Relaxed structures: LaY4Ag

Films of LaY4Ag were cut with (110) or (101) faces. Each has the bulk's composition, and bare surfaces. Indices refer to the conventional cell of the ordered crystal (P4/mmm). The in-plane lattice was held at the bulk's, and all atoms relaxed.

LaY4Ag (P4/mmm), relaxed in r2SCAN:
{"group": "P4/mmm", "cell": {"a": 3.611, "c": 14.265}, "sites": [["Ag", "1d", 0.5, 0.5, 0.5], ["La", "1a", 0, 0, 0], ["Y", "2g", 0, 0, 0.3714], ["Y", "2h", 0.5, 0.5, 0.1862]]}

LaY4Ag (P4/mmm), relaxed in r2SCAN+SOC:
{"group": "P4/mmm", "cell": {"a": 3.611, "c": 14.267}, "sites": [["Ag", "1d", 0.5, 0.5, 0.5], ["La", "1a", 0, 0, 0], ["Y", "2g", 0, 0, 0.3717], ["Y", "2h", 0.5, 0.5, 0.1865]]}

The (110) surface of LaY4Ag (P4/mmm), 10.1 Å film, relaxed in r2SCAN:
24
Lattice="14.2734 0 0 0 5.1061 0 0 0 20.6098" pbc="T T F"
Y 2.698 0 6.604
Ag 7.137 0 6.643
Y 11.575 0 6.604
La 0 2.553 6.623
Y 5.345 2.553 6.645
Y 8.928 2.553 6.645
La 0 0 8.956
Y 5.262 0 9.027
Y 9.011 0 9.027
Y 2.698 2.553 8.969
Y 11.576 2.553 8.969
Ag 7.137 2.553 9.061
Ag 7.137 0 11.549
Y 2.698 0 11.64
Y 11.576 0 11.64
Y 5.262 2.553 11.583
Y 9.011 2.553 11.583
La 0 2.553 11.654
La 0 0 13.987
Y 5.345 0 13.965
Y 8.928 0 13.965
Y 2.698 2.553 14.005
Ag 7.137 2.553 13.967
Y 11.575 2.553 14.005

The (110) surface of LaY4Ag (P4/mmm), 10.1 Å film, relaxed in PBEsol:
24
Lattice="13.6241 0 0 0 5.0574 0 0 0 20.6098" pbc="T T F"
Y 2.538 0 6.642
Ag 6.812 0 6.649
Y 11.086 0 6.642
La 0 2.529 6.629
Y 5.065 2.529 6.663
Y 8.559 2.529 6.663
La 0 0 8.994
Y 4.983 0 9.04
Y 8.641 0 9.04
Y 2.538 2.529 8.992
Y 11.086 2.529 8.992
Ag 6.812 2.529 9.065
Ag 6.812 0 11.545
Y 2.538 0 11.618
Y 11.086 0 11.618
La 0 2.529 11.615
Y 4.983 2.529 11.57
Y 8.641 2.529 11.57
Y 5.065 0 13.946
Y 8.559 0 13.946
La 0 0 13.981
Y 2.538 2.529 13.968
Ag 6.812 2.529 13.961
Y 11.086 2.529 13.968

The (110) surface of LaY4Ag (P4/mmm), 10.1 Å film, relaxed in r2SCAN+SOC:
24
Lattice="14.2716 0 0 0 5.1063 0 0 0 20.6098" pbc="T T F"
Y 2.699 0 6.605
Ag 7.136 0 6.639
Y 11.573 0 6.605
La 0 2.553 6.615
Y 5.346 2.553 6.64
Y 8.926 2.553 6.64
La 0 0 8.954
Y 5.264 0 9.024
Y 9.007 0 9.024
Y 2.699 2.553 8.97
Y 11.573 2.553 8.97
Ag 7.136 2.553 9.056
Y 2.699 0 11.639
Ag 7.136 0 11.554
Y 11.573 0 11.639
Y 5.264 2.553 11.586
Y 9.007 2.553 11.586
La 0 2.553 11.655
La 0 0 13.995
Y 5.346 0 13.97
Y 8.926 0 13.97
Y 2.699 2.553 14.005
Ag 7.136 2.553 13.97
Y 11.573 2.553 14.005

The (101) surface of LaY4Ag (P4/mmm), 10.4 Å film, relaxed in r2SCAN:
18
Lattice="14.7216 0 0 0 3.6106 0 0 0 22.4874" pbc="T T F"
Y 8.819 0 6.792
Y 1.826 1.805 6.784
La 13.471 0 7.454
Ag 6.584 1.805 7.941
Y 4.16 0 8.969
Y 10.592 1.805 9.084
Y 0.967 1.805 9.908
Y 7.693 0 10.073
La 12.783 0 11.244
Ag 5.422 1.805 11.244
Y 3.152 0 12.414
Y 9.878 1.805 12.579
Y 0.253 1.805 13.404
Y 6.685 0 13.518
Ag 4.261 1.805 14.547
La 12.096 0 15.033
Y 2.026 0 15.696
Y 9.019 1.805 15.704

The (101) surface of LaY4Ag (P4/mmm), 10.4 Å film, relaxed in PBEsol:
18
Lattice="14.0856 0 0 0 3.5761 0 0 0 22.4874" pbc="T T F"
Y 8.529 0 6.809
Y 1.843 1.788 6.844
La 12.907 0 7.542
Ag 6.341 1.788 7.943
Y 3.972 0 9.001
Y 10.189 1.788 9.115
Y 0.932 1.788 9.939
Y 7.41 0 10.083
La 12.231 0 11.244
Ag 5.188 1.788 11.244
Y 2.966 0 12.404
Y 9.444 1.788 12.549
Y 0.187 1.788 13.372
Y 6.405 0 13.486
Ag 4.035 1.788 14.545
La 11.555 0 14.946
Y 8.533 1.788 15.644
Y 1.847 0 15.679

The (101) surface of LaY4Ag (P4/mmm), 10.4 Å film, relaxed in r2SCAN+SOC:
18
Lattice="14.7199 0 0 0 3.6107 0 0 0 22.4874" pbc="T T F"
Y 8.812 0 6.79
Y 1.828 1.805 6.781
La 13.462 0 7.456
Ag 6.589 1.805 7.946
Y 4.161 0 8.965
Y 10.589 1.805 9.084
Y 0.972 1.805 9.905
Y 7.694 0 10.079
La 12.782 0 11.244
Ag 5.422 1.805 11.244
Y 3.15 0 12.409
Y 9.871 1.805 12.582
Y 0.254 1.805 13.403
Y 6.682 0 13.522
Ag 4.255 1.805 14.541
La 12.101 0 15.032
Y 2.031 0 15.697
Y 9.016 1.805 15.707
